Relaxed structures: TaNbN2

The amount of W in TaNbN2 was varied, by putting it in place of one Ta atom (3-fold site) in cells of 36 and 24 atoms. In each cell the atoms and the lattice relaxed.

TaNbN2 (P-6), relaxed in r2SCAN (VASP):
{"group": "P-6", "cell": {"a": 5.218, "c": 5.829}, "sites": [["N", "6l", 0.0572, 0.335, 0.2488], ["Nb", "1a", 0, 0, 0], ["Nb", "1b", 0, 0, 0.5], ["Nb", "1d", "1/3", "2/3", 0.5], ["Ta", "1c", "1/3", "2/3", 0], ["Ta", "2i", "2/3", "1/3", 0.2485]]}

W substituting for Ta (3-fold site) in TaNbN2 (P-6), 11.1% W, relaxed in r2SCAN (VASP):
{"group": "R3", "cell": {"a": 9.035, "c": 17.456}, "sites": [["N", "9b", 0.2023, 0.7959, 0.4163], ["N", "9b", 0.2026, 0.7956, 0.5837], ["N", "9b", 0.2026, 0.7956, 0.0827], ["N", "9b", 0.2027, 0.7956, 0.7498], ["N", "9b", 0.2027, 0.7956, 0.2504], ["N", "9b", 0.2044, 0.7938, 0.917], ["Nb", "9b", 0.0001, 0.3337, 0.3333], ["Nb", "9b", 0.0005, 0.6668, 0.1667], ["Nb", "9b", 0.0005, 0.3337, 0.1667], ["Ta", "3a", 0, 0, 0.0838], ["Ta", "3a", 0, 0, 0.4155], ["Ta", "3a", 0, 0, 0.5837], ["Ta", "3a", 0, 0, 0.7495], ["Ta", "3a", 0, 0, 0.9171], ["Ta", "9b", 0.0002, 0.6665, 0.3333], ["W", "3a", 0, 0, 0.2505]]}

W substituting for Ta (3-fold site) in TaNbN2 (P-6), 11.1% W, relaxed in PBEsol (Quantum ESPRESSO):
{"group": "R3", "cell": {"a": 8.978, "c": 17.337}, "sites": [["N", "9b", 0.202, 0.7965, 0.4164], ["N", "9b", 0.2022, 0.7962, 0.5836], ["N", "9b", 0.2022, 0.7963, 0.0828], ["N", "9b", 0.2023, 0.7963, 0.7498], ["N", "9b", 0.2024, 0.7962, 0.2503], ["N", "9b", 0.2041, 0.7944, 0.9169], ["Nb", "9b", 0.0001, 0.3332, 0.6667], ["Nb", "9b", 0.0005, 0.3337, 0.1667], ["Nb", "9b", 0.0005, 0.6669, 0.1667], ["Ta", "3a", 0, 0, 0.084], ["Ta", "3a", 0, 0, 0.4155], ["Ta", "3a", 0, 0, 0.5836], ["Ta", "3a", 0, 0, 0.7496], ["Ta", "3a", 0, 0, 0.917], ["Ta", "9b", 0.0001, 0.6669, 0.6666], ["W", "3a", 0, 0, 0.2504]]}

W substituting for Ta (3-fold site) in TaNbN2 (P-6), 16.7% W, relaxed in r2SCAN (VASP):
24
Lattice="5.215 0 0 -2.6075 4.5163 0 0 0 11.6298" pbc="T T T"
Ta 2.607 1.505 0.002
Nb 0 3.011 0.004
Ta 0 0 1.467
N 2.033 0.008 1.461
N 4.192 1.756 1.461
N 1.598 2.752 1.461
Nb 2.607 1.505 2.912
Nb 0 3.011 2.913
W 0 0 4.367
N 1.999 0.009 4.368
N 4.208 1.727 4.368
N 1.616 2.781 4.368
Ta 2.607 1.505 5.81
Nb 0 3.011 5.809
Ta 0 0 7.245
N 2.032 0.008 7.248
N 4.192 1.756 7.248
N 1.598 2.752 7.248
Nb 2.607 1.505 8.72
Nb 0 3.011 8.72
Ta 0 0 10.183
N 2.033 0.008 10.182
N 4.192 1.757 10.182
N 1.598 2.751 10.182

W substituting for Ta (3-fold site) in TaNbN2 (P-6), 16.7% W, relaxed in PBEsol (Quantum ESPRESSO):
24
Lattice="5.1821 0 0 -2.591 4.4878 0 0 0 11.5511" pbc="T T T"
Ta 2.591 1.496 0.002
Nb 0 2.992 0.003
Ta 0 0 1.459
N 2.028 0.006 1.451
N 4.162 1.753 1.451
N 1.583 2.728 1.451
Nb 2.591 1.496 2.892
Nb 0 2.992 2.892
W 0 0 4.336
N 1.993 0.007 4.337
N 4.179 1.723 4.337
N 1.601 2.758 4.337
Ta 2.591 1.496 5.772
Nb 0 2.992 5.77
Ta 0 0 7.196
N 2.028 0.006 7.202
N 4.163 1.753 7.202
N 1.583 2.729 7.202
Nb 2.591 1.496 8.661
Nb 0 2.992 8.661
Ta 0 0 10.113
N 2.028 0.006 10.112
N 4.162 1.754 10.112
N 1.582 2.728 10.112
